Relaxed structures: WMoN2Br2

In WMoN2Br2 at 5 GPa, every Br atom was replaced by Cl or I. Each began in the structure of WMoN2Br2, and the atoms and the lattice relaxed at 5 GPa within its symmetry.

WMoN2Cl2 (P-6m2), at 5 GPa, relaxed in PBE+D3(BJ) (VASP):
{"group": "P-6m2", "cell": {"a": 2.949, "c": 10.357}, "sites": [["Cl", "2g", 0, 0, 0.3257], ["Mo", "1a", 0, 0, 0], ["N", "2h", "1/3", "2/3", 0.1107], ["W", "1d", "1/3", "2/3", 0.5]]}

WMoN2I2 (P-6m2), at 5 GPa, relaxed in PBE+D3(BJ) (VASP):
{"group": "P-6m2", "cell": {"a": 3.097, "c": 11.004}, "sites": [["I", "2g", 0, 0, 0.31], ["Mo", "1a", 0, 0, 0], ["N", "2h", "1/3", "2/3", 0.1026], ["W", "1d", "1/3", "2/3", 0.5]]}
